CuNiCrF6 (P321)

The starting structure is that of LiMnVF6 (P321), with Mn replaced by Ni, V replaced by Cr, and Li replaced by Cu.

VASP relaxed the atoms and the lattice in PBE+U, with PBE PAW potentials (F, Cr_pv, Ni_pv, Cu), a 520 eV cutoff, Gaussian smearing of 0.05 eV, U = 3.7 eV on Cr d, U = 6.2 eV on Ni d and 3×3×5 k-points along the computed cell's own vectors. r2SCAN was run once at that geometry, with no U, from the same starting spins. Its potential for Cr has the 3p shell in the core. The spins are collinear and spin–orbit coupling is left out, so no moment has an orbital part. An atom's moment is the part within a sphere round it, so the atoms' moments needn't add up to the cell's. In a test, such moments on V to Ni lay typically 0.2 to 0.4 μB from measured ordered moments. In a test, a search of spin orders like the one below ended with antiparallel spins for three in four known antiferromagnets, and with parallel ones for seven in eight ferromagnets.

Computing times, on virtual CPUs of a shared server
Method | k-points | Work | Runs | Total CPU time
PBE+U (VASP) | 3×3×5 | 1 cell of 27 atoms, relaxed | 5 | 20 h
r2SCAN (VASP) | 3×3×5 | 1 cell of 27 atoms, fixed geometry | 1 | 14 h
A total includes any relaxation, mostly from another method's geometry, and further runs for band edges, spin states, other properties or references, whose cells and meshes can differ.

In a metal, r2SCAN tends to overstate moments. The PBE+U formation energy is against the pure elements, each relaxed by the same method but with no U on Cr or Ni. It includes the fitted corrections of Wang et al. (2021) that the Materials Project uses: −0.462 eV for each F, −1.999 eV for each Cr and −2.541 eV for each Ni. In a test on known compounds, such values lay typically 0.05 eV per atom from measured enthalpies, and over 0.18 in one case of ten. It doesn't show whether the crystal is stable against other compounds.

Property | Method and value
Net spin moment of the 27-atom cell | PBE+U gives 15.00 μB, r2SCAN gives 15.00 μB
Formation energy | PBE+U gives −2.332 eV/atom
Volume | PBE+U gives 11.90 Å³ per atom

In PBE+U the state given has parallel spins, and no gap or one of under 0.1 eV. Its spins started with sizes of 4 μB on Cr, 3 μB on Ni and 1 μB on Cu. The crystal was first relaxed from a start with parallel spins, and two other patterns of signs were then tried at that geometry. The first state is the one given. The nearest other had antiparallel spins that don't cancel, with a net moment of 11.00 μB for this cell, and lay 3 meV per atom of Cr or Ni above it. So small a difference leaves the true order open. The relaxation kept the symmetry of the atoms and their starting spins. Any distortions of under 0.02 Å were then averaged out.

The crystal is trigonal, P321 (No. 150), with a = 8.982 Å, c = 4.597 Å. These and the sites are of the conventional cell, and the computed one has 27 atoms.

Element | Site | Position | Spin moment in PBE+U (μB) | Spin moment in r2SCAN (μB)
F | 6g | 0.0944, 0.5370, 0.2531 | 0.01 | 0.03
F | 6g | 0.4257, 0.2122, 0.2604 | 0.01 | 0.03
F | 6g | 0.1172, 0.2342, 0.2455 | 0.01 | 0.02
Cr | 3f | 0, 0.3236, 1/2 | 3.13 | 3.04
Ni | 3e | 0, 0.6574, 0 | 1.85 | 1.74
Cu | 1a | 0, 0, 0 | −0.23 | −0.22
Cu | 2d | 1/3, 2/3, 0.4968 | −0.12 | 0.03